Relaxed structures: Sc2InAlN4

In Sc2InAlN4, every Al atom was replaced by Ga or Y. Each began in the structure of Sc2InAlN4, and the atoms and the lattice relaxed within its symmetry.

Sc2InYN4 (P4mm), relaxed in LDA (GPAW):
{"group": "P4mm", "cell": {"a": 3.232, "c": 9.204}, "sites": [["In", "1a", 0, 0, 0.4871], ["N", "1a", 0, 0, 0.2429], ["N", "1a", 0, 0, 0.7691], ["N", "1b", 0.5, 0.5, 0.0113], ["N", "1b", 0.5, 0.5, 0.4915], ["Sc", "1a", 0, 0, 0.0061], ["Sc", "1b", 0.5, 0.5, 0.2419], ["Y", "1b", 0.5, 0.5, 0.75]]}
